Relaxed structures: ScGe2SbTe5

One point defect at a time was put into ScGe2SbTe5: Te-on-Ge antisite (site 1 of 2); Te vacancy (next to 3 Sc). The perfect cell has 36 atoms. Its lattice was held, and the atoms relaxed.

A neutral Te-on-Ge antisite (site 1 of 2) in ScGe2SbTe5 (P3m1), 36-atom cell, spin-polarized, relaxed in rev-vdW-DF2 (VASP):
{"group": "P3m1", "cell": {"a": 8.429, "c": 17.063}, "sites": [["Ge", "1c", "2/3", "1/3", 0.1009], ["Ge", "3d", 0.003, 0.5015, 0.8975], ["Ge", "3d", 0.1681, 0.3361, 0.1072], ["Sb", "1b", "1/3", "2/3", 0.3195], ["Sb", "3d", 0.3316, 0.1658, 0.3266], ["Sc", "1b", "1/3", "2/3", 0.6763], ["Sc", "3d", 0.3346, 0.1673, 0.6802], ["Te", "1a", 0, 0, 0.1968], ["Te", "1a", 0, 0, 0.591], ["Te", "1a", 0, 0, 0.9059], ["Te", "1b", "1/3", "2/3", 0.9923], ["Te", "1c", "2/3", "1/3", 0.4251], ["Te", "1c", "2/3", "1/3", 0.7855], ["Te", "3d", 0.0011, 0.5006, 0.1985], ["Te", "3d", 0.1668, 0.3337, 0.4245], ["Te", "3d", 0.1713, 0.3426, 0.7815], ["Te", "3d", 0.3523, 0.1761, 0.9986], ["Te", "3d", 0.5018, 0.0035, 0.5876]]}
